Relaxed structures: InGaAl2N4

In InGaAl2N4, every Al atom was replaced by B, Sc or Y. Each began in the structure of InGaAl2N4, and the atoms and the lattice relaxed within its symmetry.

InGaSc2N4 (P-42m), relaxed in PBE (VASP):
{"group": "P-42m", "cell": {"a": 4.871, "c": 4.802}, "sites": [["Ga", "1a", 0, 0, 0], ["In", "1d", 0.5, 0.5, 0], ["N", "4n", 0.2345, 0.2345, 0.7507], ["Sc", "2f", 0, 0.5, 0.5]]}

InGaSc2N4 (P-42m), held on the lattice of InGaAl2N4, relaxed in PBE (VASP):
{"group": "P-42m", "cell": {"a": 4.598, "c": 4.593}, "sites": [["Ga", "1a", 0, 0, 0], ["In", "1d", 0.5, 0.5, 0], ["N", "4n", 0.2334, 0.2334, 0.7531], ["Sc", "2f", 0, 0.5, 0.5]]}
